Relaxed structures from a DFT study of C on In's site in InP (F-43m)

They can include metastable forms and reference structures, such as a clean host or a free molecule. Learned potentials proposed many of the starting structures, and made any amorphous part.

A periodic cell (CIn26P27, charge +1), relaxed in r2SCAN+rVV10:
54
Lattice="-8.8286 0 8.8286 0 8.8286 8.8286 -8.8286 8.8286 0" pbc="T T T"
In -2.867 2.875 0.046
In -5.949 5.953 0.038
In -2.875 0.058 2.875
In -0.043 2.877 2.869
In -5.882 2.953 2.947
In -8.797 5.954 2.879
In -5.955 8.803 2.873
In -2.95 5.886 2.952
P -4.412 4.408 4.416
P -7.358 7.36 4.426
P -10.286 10.294 4.434
In -2.945 2.952 5.882
In -5.878 5.886 5.876
In -8.823 8.825 5.907
In -5.955 0.059 5.955
In -8.786 2.878 5.959
In -0.035 5.955 5.951
In -2.871 8.802 5.957
P -7.362 4.432 7.361
P -10.302 7.351 7.355
P -4.426 7.363 7.358
P -13.221 10.293 7.37
P -7.353 10.3 7.355
P -10.29 13.225 7.366
In -5.962 2.875 8.78
In -8.828 5.911 8.829
In -2.879 5.956 8.788
In -11.748 8.825 8.835
In -5.908 8.826 8.824
In -8.827 11.75 8.83
C -8.824 17.62 8.833
P -16.505 9.987 9.977
P -9.997 16.501 9.993
P -10.294 4.431 10.297
P -13.229 7.361 10.301
P -7.352 7.352 10.304
P -10.302 10.3 10.305
P -4.433 10.295 10.289
P -13.241 13.242 10.277
P -7.364 13.226 10.296
In -8.832 8.827 11.75
In -11.778 11.782 11.772
In -14.705 14.715 11.778
P -10.297 7.362 13.233
P -13.241 10.283 13.243
P -7.369 10.296 13.225
P -16.202 13.243 13.246
P -10.284 13.243 13.242
P -13.243 16.214 13.244
In -14.71 11.781 14.711
In -11.781 14.717 14.706
P -13.243 13.242 16.207
P -9.976 9.985 16.512
P -16.488 16.5 16.494

A periodic cell (CIn26P27, charge -1, atomic moments summing to 1 μB), relaxed in r2SCAN+rVV10:
54
Lattice="-8.8286 0 8.8286 0 8.8286 8.8286 -8.8286 8.8286 0" pbc="T T T"
In -2.817 2.849 0.04
In -5.859 3.005 2.885
P -4.401 4.45 4.399
P -7.395 7.361 4.361
P -10.328 10.272 4.373
In -2.882 3.003 5.846
In -5.854 5.978 5.845
In -5.918 0.047 5.918
In -8.769 2.932 5.913
In -8.832 8.847 5.857
P -7.32 4.481 7.321
P -10.302 7.356 7.336
P -13.192 10.338 7.314
P -4.372 7.356 7.396
P -7.366 10.291 7.362
P -10.305 13.287 7.392
C -8.38 0.439 8.39
In -5.904 2.936 8.762
In -8.813 5.917 8.814
In -11.759 8.85 8.804
In -5.867 8.847 8.828
In -8.827 11.793 8.822
In -11.767 14.725 8.96
P -16.429 10.099 9.823
P -10.26 16.275 10.247
P -10.285 4.452 10.298
P -13.237 7.358 10.253
P -7.335 7.356 10.306
P -10.297 10.304 10.3
P -4.386 10.274 10.33
P -13.3 13.178 10.337
P -7.395 13.29 10.301
In -8.845 2.84 11.644
In -14.822 8.823 11.615
In -11.766 5.929 11.766
In -8.808 8.846 11.763
In -11.804 11.727 11.806
In -14.772 14.656 11.813
In -8.965 14.731 11.758
In -11.8 17.522 11.792
P -10.247 7.349 13.244
P -7.319 10.337 13.199
P -13.25 10.21 13.261
P -16.256 13.17 13.253
P -10.334 13.18 13.303
P -13.32 16.125 13.317
In -14.704 11.757 14.705
In -11.618 8.805 14.821
In -11.811 14.663 14.767
In -17.591 14.815 14.844
P -13.247 13.175 16.256
P -9.839 10.088 16.44
P -16.421 16.659 16.417
In -14.841 14.825 17.6

A periodic cell (CIn26P27, charge -3), relaxed in r2SCAN+rVV10:
54
Lattice="-8.8286 0 8.8286 0 8.8286 8.8286 -8.8286 8.8286 0" pbc="T T T"
In -2.872 2.864 0.038
P -7.362 7.408 4.337
P -4.453 4.404 4.377
P -10.271 10.344 4.359
In -5.99 5.85 5.816
In -8.83 8.857 5.846
In -2.982 2.91 5.853
In -2.986 8.772 5.88
P -4.521 7.307 7.307
P -13.257 10.254 7.339
P -7.344 10.329 7.327
P -10.316 13.24 7.284
P -7.332 4.356 7.398
P -10.249 7.356 7.355
C -0.809 8.423 8.498
In -3.015 5.833 8.749
In -8.81 5.865 8.845
In -5.908 8.835 8.82
In -11.748 8.852 8.83
In -8.829 11.827 8.806
In -14.708 11.676 8.919
P -10.367 16.401 9.875
P -16.326 10.215 10.171
P -7.297 13.344 10.163
P -10.271 4.398 10.341
P -7.323 7.331 10.328
P -13.258 7.38 10.265
P -10.226 10.285 10.31
P -4.484 10.336 10.313
P -13.207 13.197 10.327
In -8.826 14.889 11.532
In -11.8 5.908 11.735
In -2.887 8.865 11.665
In -14.73 8.955 11.676
In -8.792 8.819 11.844
In -17.486 11.793 11.764
In -11.669 11.79 11.807
In -6.013 11.788 11.771
In -14.61 14.732 11.814
P -13.203 10.322 13.241
P -10.084 13.181 13.245
P -13.077 16.199 13.214
P -10.306 7.314 13.261
P -16.13 13.323 13.304
P -7.222 10.135 13.366
In -14.633 11.831 14.73
In -11.649 14.645 14.654
In -8.748 11.501 14.901
In -17.522 14.895 14.886
In -14.767 17.221 15.034
P -13.113 13.232 16.212
P -10.291 9.871 16.456
P -16.907 16.665 16.681
In -14.804 15.051 17.315

A periodic cell (CIn26P27, charge -3, atomic moments summing to 1 μB), relaxed in r2SCAN+rVV10:
54
Lattice="-8.8286 0 8.8286 0 8.8286 8.8286 -8.8286 8.8286 0" pbc="T T T"
In -5.86 5.862 0.031
C -8.378 8.125 0.392
In -8.81 5.889 2.938
In -5.841 2.886 2.99
P -10.285 10.335 4.329
P -4.398 4.428 4.432
P -7.344 7.357 4.426
In -8.856 8.869 5.834
In -5.864 5.913 5.925
In -11.768 11.742 5.879
P -7.385 4.438 7.343
P -10.334 7.393 7.323
P -4.383 7.428 7.341
P -7.367 10.333 7.326
P -13.311 10.358 7.391
P -10.319 13.257 7.351
In -8.854 5.922 8.806
In -11.813 8.87 8.805
In -5.873 8.887 8.822
In -8.83 11.811 8.826
In -2.831 6.042 8.859
In -6.114 2.852 8.959
P -16.568 9.72 9.886
P -9.826 16.309 10.057
P -13.292 13.341 10.208
P -10.312 4.429 10.273
P -13.216 7.351 10.315
P -7.382 7.413 10.282
P -10.329 10.338 10.299
P -4.359 10.319 10.286
P -7.31 13.189 10.348
In -17.536 11.657 11.539
In -14.845 8.867 11.631
In -11.619 17.537 11.607
In -11.862 11.859 11.704
In -11.724 5.906 11.799
In -5.889 5.942 11.788
In -8.838 8.884 11.794
P -13.34 10.337 13.142
P -16.29 13.324 13.205
P -10.367 13.29 13.207
P -13.309 16.339 13.226
P -10.32 7.428 13.285
P -7.384 10.332 13.306
In -14.781 11.851 14.628
In -11.856 14.808 14.636
In -11.767 9.028 14.729
In -8.952 11.8 14.747
In -8.817 6.02 14.829
In -14.873 17.596 14.889
P -13.262 13.268 16.123
P -10.176 10.233 16.306
P -16.372 16.276 16.625
In -11.738 11.777 17.549

A periodic cell (CIn26P27, charge -2, atomic moments summing to 0.5 μB), relaxed in r2SCAN+rVV10:
54
Lattice="-8.8286 0 8.8286 0 8.8286 8.8286 -8.8286 8.8286 0" pbc="T T T"
In -2.828 2.823 0.046
In -3.016 5.895 2.878
P -7.38 7.41 4.341
P -4.468 4.408 4.375
P -10.276 10.345 4.37
In -3.02 2.892 5.834
In -5.989 5.869 5.816
In -11.677 5.834 5.864
In -0.058 5.932 5.931
In -2.954 8.798 5.908
In -8.837 8.862 5.857
In -8.741 2.717 6.032
P -4.506 7.322 7.305
P -7.346 10.321 7.342
P -10.37 13.19 7.306
P -7.344 4.379 7.393
P -10.265 7.375 7.367
P -13.275 10.298 7.384
C -0.642 8.327 8.396
In -8.823 5.879 8.841
In -3.005 5.863 8.757
In -5.9 8.831 8.825
In -11.759 8.863 8.834
In -8.834 11.808 8.808
In -14.718 11.751 8.95
P -10.24 16.374 9.836
P -16.326 10.269 10.201
P -7.314 13.298 10.201
P -10.277 4.411 10.338
P -7.333 7.337 10.329
P -13.288 7.413 10.275
P -10.256 10.304 10.317
P -4.436 10.29 10.313
P -13.198 13.254 10.358
In -8.833 14.846 11.576
In -14.755 8.978 11.706
In -11.645 17.644 11.655
In -8.808 8.825 11.815
In -17.516 11.823 11.792
In -11.692 11.803 11.825
In -5.962 11.762 11.752
In -14.623 14.781 11.84
P -10.355 7.333 13.205
P -7.249 10.17 13.318
P -13.206 10.331 13.27
P -10.127 13.201 13.273
P -16.125 13.335 13.328
P -13.089 16.228 13.261
In -14.639 11.829 14.763
In -14.755 17.385 14.976
P -13.121 13.232 16.246
P -16.813 16.454 16.449
P -10.15 9.853 16.451
In -14.804 14.964 17.439

A periodic cell (CIn26P27, atomic moments summing to 0.5 μB), relaxed in r2SCAN+rVV10:
54
Lattice="-8.8286 0 8.8286 0 8.8286 8.8286 -8.8286 8.8286 0" pbc="T T T"
In -2.805 2.832 0.066
In -0.055 2.83 2.803
In -5.828 2.997 2.871
P -4.366 4.441 4.375
P -7.377 7.336 4.357
P -10.31 10.242 4.362
In -2.857 2.993 5.824
In -5.829 5.951 5.824
In -8.8 8.834 5.85
In -5.879 0.083 5.886
In -8.749 2.914 5.908
In -0.037 6.001 5.972
In -2.805 8.779 5.978
P -7.301 4.464 7.302
P -10.28 7.356 7.321
P -13.161 10.343 7.303
P -4.362 7.326 7.384
P -7.345 10.28 7.353
P -10.3 13.273 7.391
C -8.422 0.337 8.438
In -5.895 2.92 8.739
In -8.775 5.924 8.777
In -5.849 8.83 8.809
In -11.713 8.868 8.781
In -8.797 11.786 8.806
In -14.791 6.006 8.863
In -11.778 14.697 8.964
P -16.404 10.068 9.828
P -10.247 16.231 10.242
P -10.251 4.454 10.258
P -13.183 7.391 10.256
P -7.318 7.352 10.289
P -4.368 10.249 10.32
P -10.277 10.323 10.288
P -13.314 13.155 10.342
P -7.38 13.278 10.303
In -14.79 8.792 11.639
In -11.737 5.913 11.741
In -8.776 8.866 11.725
In -11.79 11.726 11.8
In -14.771 14.66 11.806
In -8.956 14.705 11.771
In -11.783 17.492 11.778
P -10.251 7.387 13.194
P -7.302 10.344 13.177
P -13.245 10.221 13.262
P -16.264 13.191 13.264
P -10.332 13.161 13.317
P -13.315 16.113 13.317
In -14.701 11.766 14.71
In -11.798 14.665 14.768
P -13.25 13.196 16.267
P -9.836 10.054 16.428
P -16.373 16.637 16.38

A periodic cell (CIn26P27, charge -1), relaxed in r2SCAN+rVV10:
54
Lattice="-8.8286 0 8.8286 0 8.8286 8.8286 -8.8286 8.8286 0" pbc="T T T"
In -5.888 5.898 0.127
C -8.347 8.299 0.537
In -0.077 2.812 2.811
In -5.853 2.899 3.023
In -8.751 5.901 2.987
In -2.889 5.875 3.03
In -5.919 8.79 2.958
P -10.343 10.279 4.426
P -4.404 4.412 4.473
P -7.325 7.341 4.51
In -8.854 8.839 5.904
In -11.771 11.772 5.939
In -5.849 5.879 5.985
P -7.437 4.418 7.34
P -10.358 7.371 7.353
P -4.4 7.434 7.375
P -13.287 10.284 7.368
P -7.395 10.336 7.359
P -10.312 13.272 7.402
In -6.079 2.819 8.797
In -8.882 5.902 8.829
In -5.919 8.872 8.837
In -2.851 6.056 8.874
In -11.807 8.842 8.855
In -8.842 11.805 8.865
P -16.429 9.816 10.104
P -13.352 13.28 10.203
P -9.802 16.378 10.162
P -10.36 4.409 10.276
P -7.427 7.404 10.285
P -10.352 10.341 10.313
P -4.417 10.35 10.265
P -13.194 7.337 10.385
P -7.326 13.192 10.381
In -2.872 8.832 11.621
In -11.879 11.854 11.71
In -5.96 5.901 11.753
In -8.877 8.874 11.79
P -13.337 10.374 13.198
P -16.33 13.275 13.195
P -10.414 13.352 13.172
P -13.362 16.3 13.186
P -10.33 7.431 13.311
P -7.447 10.358 13.285
In -11.787 9.006 14.748
In -14.821 11.848 14.665
In -9.022 11.831 14.708
In -11.887 14.832 14.653
In -6.099 8.843 14.84
In -8.835 6.05 14.863
P -13.354 13.343 16.13
P -10.246 10.288 16.282
P -16.374 16.379 16.742
In -11.816 11.82 17.52

A periodic cell (CIn26P27, charge -1, atomic moments summing to 1 μB), relaxed in r2SCAN+rVV10:
54
Lattice="-8.8286 0 8.8286 0 8.8286 8.8286 -8.8286 8.8286 0" pbc="T T T"
In -5.942 5.933 0.052
C -8.484 8.453 0.386
In -0.073 2.832 2.844
In -8.839 5.941 2.929
In -5.966 8.825 2.914
In -5.876 2.917 3.007
In -2.923 5.889 3.004
P -10.329 10.283 4.445
P -4.417 4.418 4.466
P -7.359 7.347 4.467
In -8.845 8.831 5.919
In -11.772 11.787 5.931
In -5.882 5.892 5.955
In -0.017 6.033 6.03
P -7.421 4.411 7.355
P -10.343 7.358 7.368
P -4.409 7.414 7.373
P -13.255 10.287 7.382
P -7.379 10.321 7.374
P -10.3 13.262 7.41
In -6.029 2.837 8.805
In -8.864 5.895 8.846
In -2.852 6.035 8.864
In -11.788 8.831 8.87
In -5.903 8.857 8.854
In -8.835 11.783 8.876
P -16.479 9.902 10.047
P -9.897 16.457 10.092
P -13.322 13.279 10.235
P -10.354 4.409 10.287
P -7.406 7.389 10.307
P -10.335 10.323 10.335
P -4.411 10.328 10.299
P -13.236 7.346 10.355
P -7.349 13.222 10.363
In -2.864 8.817 11.672
In -11.858 11.837 11.741
In -5.93 5.904 11.779
In -8.856 8.86 11.813
P -13.335 10.347 13.204
P -16.302 13.277 13.214
P -10.377 13.313 13.206
P -13.321 16.274 13.219
P -10.336 7.414 13.304
P -7.409 10.331 13.305
In -14.8 11.835 14.68
In -8.98 11.788 14.74
In -11.861 14.787 14.678
In -6.027 8.823 14.849
In -11.784 8.98 14.756
P -13.332 13.31 16.161
P -10.227 10.245 16.314
P -16.426 16.448 16.642
In -11.802 11.785 17.559

A periodic cell (CIn26P27, charge +1), relaxed in r2SCAN+rVV10:
54
Lattice="-8.8286 0 8.8286 0 8.8286 8.8286 -8.8286 8.8286 0" pbc="T T T"
In -2.816 2.871 0.074
In -5.944 5.994 0.065
In -0.071 2.868 2.821
In -5.814 2.99 2.859
P -4.373 4.425 4.386
P -7.378 7.328 4.356
P -10.306 10.235 4.361
In -2.847 2.99 5.823
In -5.815 5.963 5.825
In -8.794 8.831 5.85
In -5.869 0.097 5.875
In -8.714 2.956 5.86
In -0.062 5.993 5.946
In -5.883 11.767 5.888
P -7.305 4.465 7.311
P -10.279 7.353 7.312
P -13.16 10.321 7.316
P -4.347 7.331 7.389
P -7.344 10.274 7.352
P -10.298 13.269 7.399
C -8.389 0.409 8.391
In -5.863 2.949 8.716
In -8.777 5.942 8.78
In -5.843 8.835 8.803
In -11.696 8.852 8.788
In -8.791 11.778 8.801
In -11.783 14.688 8.965
P -16.422 10.066 9.827
P -10.254 4.472 10.26
P -13.174 7.389 10.263
P -7.306 7.353 10.284
P -4.351 10.238 10.315
P -10.276 10.324 10.283
P -7.386 13.268 10.309
P -10.263 16.195 10.27
P -13.319 13.151 10.355
In -14.776 8.775 11.647
In -8.78 8.854 11.7
In -11.75 5.903 11.754
In -11.796 11.708 11.794
In -14.778 14.663 11.809
In -8.957 14.686 11.787
In -11.785 17.484 11.789
P -10.257 7.39 13.178
P -7.308 10.322 13.171
P -13.259 10.229 13.262
P -16.265 13.197 13.269
P -10.355 13.152 13.318
P -13.326 16.106 13.331
In -11.646 8.776 14.773
In -11.805 14.666 14.779
P -13.262 13.2 16.269
P -9.828 10.059 16.432
P -16.406 16.637 16.409

A periodic cell (CIn26P27, charge -2, atomic moments summing to 0.5 μB), relaxed in r2SCAN+rVV10:
54
Lattice="-8.8286 0 8.8286 0 8.8286 8.8286 -8.8286 8.8286 0" pbc="T T T"
In -5.915 5.914 0.066
C -8.353 8.333 0.52
In -0.049 2.805 2.81
In -5.934 8.815 2.944
In -5.865 2.906 3.015
In -8.818 5.92 2.957
In -2.901 5.89 3.017
P -10.359 10.278 4.405
P -4.409 4.42 4.47
P -7.347 7.342 4.487
In -8.863 8.85 5.89
In -11.767 11.776 5.939
In -5.864 5.892 5.975
P -10.362 7.373 7.347
P -7.426 4.417 7.35
P -4.397 7.423 7.382
P -13.3 10.285 7.353
P -7.394 10.337 7.359
P -10.314 13.295 7.403
In -6.073 2.814 8.829
In -8.882 5.905 8.828
In -11.819 8.851 8.847
In -5.908 8.877 8.84
In -8.847 11.816 8.862
In -11.666 14.906 8.921
P -16.434 9.838 10.095
P -9.819 16.419 10.128
P -13.354 13.281 10.207
P -10.353 4.41 10.285
P -7.422 7.405 10.289
P -10.352 10.34 10.315
P -4.406 10.338 10.289
P -13.217 7.34 10.365
P -7.334 13.213 10.375
In -2.865 8.752 11.615
In -11.882 11.858 11.719
In -5.953 5.898 11.761
In -8.871 8.879 11.802
P -13.323 10.364 13.212
P -16.329 13.277 13.191
P -10.4 13.319 13.2
P -13.358 16.286 13.189
P -10.326 7.424 13.315
P -7.423 10.342 13.303
In -11.889 14.812 14.65
In -9.004 11.807 14.729
In -14.814 11.853 14.66
In -6.091 8.767 14.847
In -11.775 9.003 14.766
In -17.625 14.899 14.877
P -13.33 13.314 16.141
P -10.223 10.268 16.312
P -16.397 16.414 16.719
In -11.804 11.8 17.537

A periodic cell (CIn63P64, charge +1), relaxed in r2SCAN+rVV10:
128
Lattice="-11.7714 0 11.7714 0 11.7714 11.7714 -11.7714 11.7714 0" pbc="T T T"
In -2.851 2.852 0.041
In -8.923 8.922 0.039
In -2.851 0.042 2.85
In -11.732 8.922 2.849
In -8.921 11.731 2.85
In -5.891 2.949 2.947
In -0.041 2.852 2.851
In -8.825 5.883 2.947
In -2.948 5.892 2.948
In -5.883 8.825 2.949
P -4.414 4.414 4.414
P -7.357 7.356 4.415
P -10.306 10.305 4.426
P -13.239 13.239 4.425
In -8.825 2.949 5.881
In -2.947 2.949 5.89
In -5.886 5.885 5.886
In -8.824 8.825 5.889
In -2.948 8.825 5.883
In -11.772 11.772 5.905
P -7.358 4.414 7.357
P -10.307 7.358 7.355
P -4.415 7.356 7.357
P -13.247 10.298 7.36
P -7.356 10.308 7.355
P -16.187 13.237 7.356
P -10.298 13.246 7.359
P -13.236 16.188 7.356
In -5.882 2.949 8.824
In -8.824 5.892 8.823
In -2.947 5.883 8.824
In -11.772 8.833 8.831
In -5.89 8.825 8.822
In -14.711 11.773 8.832
In -8.832 11.773 8.831
In -11.772 14.712 8.831
In -8.922 0.041 8.922
In -11.731 2.853 8.92
In -0.039 8.922 8.922
In -2.851 11.732 8.921
P -10.305 4.427 10.304
P -13.246 7.362 10.297
P -7.357 7.358 10.306
P -16.184 10.298 10.297
P -10.301 10.302 10.3
P -4.427 10.305 10.305
P -19.118 13.239 10.304
P -13.241 13.242 10.302
P -7.36 13.246 10.297
P -16.187 16.188 10.307
P -10.298 16.184 10.297
P -13.238 19.117 10.305
In -8.921 2.852 11.73
In -2.85 8.922 11.731
In -11.772 5.907 11.771
In -14.712 8.833 11.771
In -8.832 8.833 11.771
In -17.639 11.772 11.771
In -11.772 11.772 11.771
In -5.905 11.772 11.771
In -14.712 14.712 11.771
In -8.832 14.712 11.771
In -11.772 17.638 11.771
In -17.66 17.658 11.781
C -11.771 23.536 11.773
P -22.386 12.928 12.928
P -12.925 22.39 12.924
P -13.239 4.427 13.239
P -16.187 7.357 13.237
P -10.298 7.362 13.245
P -19.117 10.304 13.237
P -13.243 10.302 13.242
P -7.36 10.299 13.245
P -16.184 13.246 13.245
P -10.302 13.243 13.241
P -4.426 13.239 13.239
P -19.188 16.129 13.224
P -13.246 16.183 13.246
P -7.357 16.188 13.236
P -10.305 19.117 13.238
P -16.129 19.187 13.22
In -8.833 5.876 14.71
In -11.772 8.833 14.711
In -5.872 8.834 14.708
In -14.712 11.774 14.712
In -8.833 11.773 14.711
In -17.671 14.711 14.71
In -11.772 14.712 14.711
In -14.71 17.673 14.709
P -19.187 13.222 16.128
P -22.09 16.128 16.127
P -13.221 19.187 16.128
P -16.129 22.093 16.128
P -13.237 7.358 16.187
P -16.187 10.308 16.187
P -10.297 10.298 16.183
P -13.246 13.246 16.183
P -7.357 13.238 16.186
P -16.185 16.187 16.183
P -10.308 16.188 16.187
P -19.13 19.133 16.184
In -11.772 11.772 17.638
In -20.604 14.711 17.645
In -14.71 20.605 17.643
In -17.657 11.783 17.657
In -14.712 14.712 17.669
In -23.533 17.657 17.655
In -17.658 17.66 17.657
In -11.783 17.658 17.659
In -20.605 20.606 17.671
In -17.658 23.535 17.657
P -13.237 10.305 19.117
P -10.304 13.239 19.117
P -19.131 16.187 19.131
P -16.186 19.133 19.13
P -16.128 13.224 19.187
P -13.226 16.129 19.186
P -22.094 19.187 19.185
P -19.186 22.093 19.186
In -17.645 14.711 20.604
In -14.711 17.647 20.604
In -20.605 17.673 20.605
In -17.672 20.606 20.605
P -16.128 16.128 22.089
P -19.186 19.186 22.095
P -12.929 12.929 22.385
P -22.391 22.39 22.39
In -17.656 17.657 23.533

A periodic cell (CIn63P64, charge -1), relaxed in r2SCAN+rVV10:
128
Lattice="-11.7714 0 11.7714 0 11.7714 11.7714 -11.7714 11.7714 0" pbc="T T T"
In -8.822 8.833 0.073
C -11.249 11.238 0.523
In -2.779 0.019 2.761
In -0.031 2.773 2.766
In -5.838 2.911 2.941
In -11.698 8.833 2.948
In -8.834 11.719 2.936
In -8.782 5.84 2.987
In -5.827 8.799 2.989
P -4.392 4.401 4.425
P -7.32 7.334 4.449
P -13.225 13.217 4.413
P -10.247 10.261 4.471
In -8.829 2.912 5.932
In -11.772 5.907 5.87
In -5.85 5.866 5.92
In -8.782 8.8 5.941
In -11.75 11.751 5.886
In -14.693 14.694 5.886
P -7.345 4.402 7.378
P -10.288 7.335 7.378
P -4.387 7.356 7.383
P -13.241 10.293 7.355
P -7.318 10.296 7.387
P -16.182 13.229 7.36
P -10.293 13.242 7.357
P -13.228 16.182 7.362
In -11.771 8.819 8.828
In -14.708 11.762 8.834
In -8.814 11.776 8.829
In -17.656 14.695 8.849
In -11.758 14.713 8.836
In -8.83 5.852 8.863
In -5.833 8.84 8.872
In -14.688 17.659 8.854
In -9.011 0.021 8.993
In -0.013 9.004 9.002
P -10.351 4.376 10.271
P -13.254 7.349 10.288
P -7.348 7.358 10.305
P -16.188 10.293 10.301
P -10.298 10.303 10.293
P -4.36 10.359 10.283
P -19.129 13.219 10.317
P -13.238 13.24 10.305
P -7.345 13.258 10.29
P -16.181 16.182 10.314
P -10.288 16.19 10.306
P -13.216 19.129 10.327
In -9.006 2.774 11.738
In -17.67 5.906 11.77
In -11.78 5.865 11.761
In -14.714 8.819 11.771
In -8.827 8.832 11.771
In -2.77 9.005 11.758
In -17.657 11.752 11.792
In -11.765 11.77 11.777
In -5.861 11.785 11.764
In -14.706 14.713 11.784
In -8.812 14.718 11.775
In -17.659 17.657 11.79
In -11.744 17.661 11.798
P -22.266 12.74 13.047
P -12.721 22.256 13.06
P -13.268 4.374 13.19
P -10.315 7.357 13.227
P -13.249 10.303 13.244
P -7.353 10.316 13.23
P -16.186 13.243 13.249
P -10.297 13.253 13.245
P -4.366 13.274 13.188
P -19.226 16.111 13.181
P -16.116 19.22 13.185
P -16.162 7.333 13.255
P -19.07 10.26 13.295
P -13.237 16.191 13.254
P -7.322 16.166 13.255
P -10.247 19.077 13.294
In -14.676 5.85 14.712
In -8.853 5.857 14.691
In -11.771 8.832 14.715
In -5.867 8.841 14.695
In -14.713 11.777 14.728
In -8.826 11.775 14.716
In -17.698 14.724 14.681
In -11.768 14.719 14.73
In -14.723 17.698 14.685
P -22.132 16.109 16.09
P -16.222 16.221 16.131
P -16.12 22.127 16.088
P -13.236 7.357 16.194
P -16.154 10.296 16.224
P -10.313 10.317 16.19
P -19.152 13.243 16.162
P -7.351 13.245 16.19
P -13.253 13.258 16.197
P -10.286 16.168 16.219
P -19.159 19.146 16.156
P -13.241 19.159 16.159
In -17.666 11.781 17.646
In -20.631 14.723 17.618
In -14.754 14.756 17.623
In -17.684 17.682 17.63
In -14.726 20.635 17.616
In -14.668 8.84 17.709
In -8.848 8.841 17.677
In -11.778 11.787 17.681
In -23.523 17.656 17.656
In -17.66 23.524 17.655
P -16.218 13.284 19.094
P -19.18 16.219 19.094
P -13.283 16.234 19.084
P -16.224 19.184 19.091
P -13.257 10.359 19.182
P -10.353 13.274 19.175
P -22.129 19.219 19.2
P -19.227 22.128 19.195
In -14.677 11.94 20.636
In -11.937 14.7 20.622
In -17.688 14.754 20.561
In -20.628 17.696 20.592
In -14.755 17.697 20.559
In -17.699 20.635 20.589
P -16.227 16.233 22.031
P -19.154 19.158 22.074
P -13.127 13.148 22.183
P -22.254 22.258 22.593
In -14.688 14.697 23.376

A periodic cell (CIn63P64, atomic moments summing to 0.5 μB), relaxed in r2SCAN+rVV10:
128
Lattice="-11.7714 0 11.7714 0 11.7714 11.7714 -11.7714 11.7714 0" pbc="T T T"
In -2.808 2.8 0.063
In -8.968 8.969 0.053
In -0.064 2.8 2.804
In -8.968 11.715 2.801
In -8.837 5.92 2.916
P -4.404 4.418 4.4
P -7.355 7.371 4.399
P -10.355 10.274 4.377
P -13.275 13.185 4.378
In -8.801 2.977 5.844
In -2.922 2.937 5.853
In -5.868 5.907 5.864
In -8.837 8.854 5.852
In -11.782 11.762 5.871
In -5.894 11.78 5.892
In -8.852 14.689 5.873
In -11.768 17.648 5.89
P -7.337 4.437 7.333
P -10.3 7.372 7.333
P -13.258 10.286 7.343
P -16.175 13.244 7.334
P -4.403 7.371 7.353
P -7.361 10.299 7.357
P -10.318 13.226 7.36
P -13.248 16.183 7.357
In -8.852 0.065 8.849
In -5.846 2.977 8.795
In -8.8 5.928 8.794
In -2.92 5.918 8.833
In -11.777 8.83 8.815
In -5.859 8.852 8.833
In -14.713 11.771 8.814
In -8.836 11.766 8.832
In -11.779 14.709 8.831
In -11.715 2.917 8.855
In -5.877 14.689 8.851
In -8.852 17.668 8.85
In -0.057 8.967 8.967
In -2.804 11.712 8.968
P -10.271 4.458 10.267
P -13.246 7.358 10.291
P -7.339 7.37 10.297
P -16.185 10.3 10.289
P -10.306 10.289 10.302
P -13.254 13.24 10.302
P -7.365 13.225 10.316
P -19.085 13.275 10.267
P -16.173 16.209 10.296
P -10.318 16.18 10.314
P -4.383 10.272 10.352
P -13.271 19.165 10.353
C -11.374 0.386 11.375
In -8.856 2.918 11.707
In -11.753 5.902 11.75
In -17.639 11.794 11.748
In -14.711 8.835 11.763
In -8.82 8.83 11.773
In -11.77 11.774 11.767
In -5.877 11.76 11.78
In -14.713 14.728 11.771
In -8.836 14.709 11.776
In -17.691 17.626 11.778
In -5.893 17.648 11.765
In -11.78 17.671 11.777
In -14.707 20.611 11.924
P -22.299 13.015 12.794
P -13.227 4.431 13.225
P -16.186 7.359 13.229
P -10.294 7.357 13.243
P -19.11 10.319 13.221
P -13.242 10.304 13.239
P -16.185 13.254 13.241
P -19.182 16.133 13.244
P -7.362 16.184 13.244
P -13.161 22.158 13.155
P -7.349 10.285 13.257
P -10.306 13.239 13.252
P -4.385 13.185 13.272
P -13.256 16.199 13.254
P -16.239 19.077 13.284
P -10.356 19.166 13.266
In -14.71 5.892 14.707
In -17.653 8.838 14.706
In -11.767 8.835 14.708
In -14.711 11.781 14.708
In -8.819 11.77 14.711
In -17.698 14.678 14.724
In -11.775 14.728 14.711
In -5.86 14.708 14.691
In -20.642 17.614 14.724
In -11.927 20.613 14.7
In -14.709 23.383 14.704
In -14.758 17.618 14.756
In -17.701 20.553 14.756
P -19.224 13.185 16.122
P -22.13 16.086 16.124
P -13.232 7.359 16.183
P -16.186 10.314 16.183
P -10.293 10.299 16.184
P -7.339 13.245 16.173
P -13.244 13.253 16.184
P -16.226 16.129 16.224
P -10.3 16.21 16.17
P -19.191 19.086 16.224
P -13.287 19.078 16.234
P -16.241 22.023 16.237
In -11.752 11.793 17.639
In -14.709 8.837 17.651
In -14.727 14.677 17.696
In -17.687 17.629 17.684
In -11.782 17.627 17.687
In -20.641 20.587 17.696
In -14.759 20.554 17.696
In -17.691 23.533 17.687
P -13.224 10.318 19.109
P -10.272 13.275 19.084
P -16.125 13.185 19.224
P -13.248 16.134 19.179
P -19.157 16.157 19.155
P -16.226 19.087 19.186
P -22.131 19.186 19.222
P -19.181 22.067 19.178
In -14.727 17.615 20.639
In -17.698 20.588 20.637
P -16.126 16.087 22.128
P -19.223 19.188 22.128
P -12.8 13.013 22.3
P -22.296 22.522 22.294
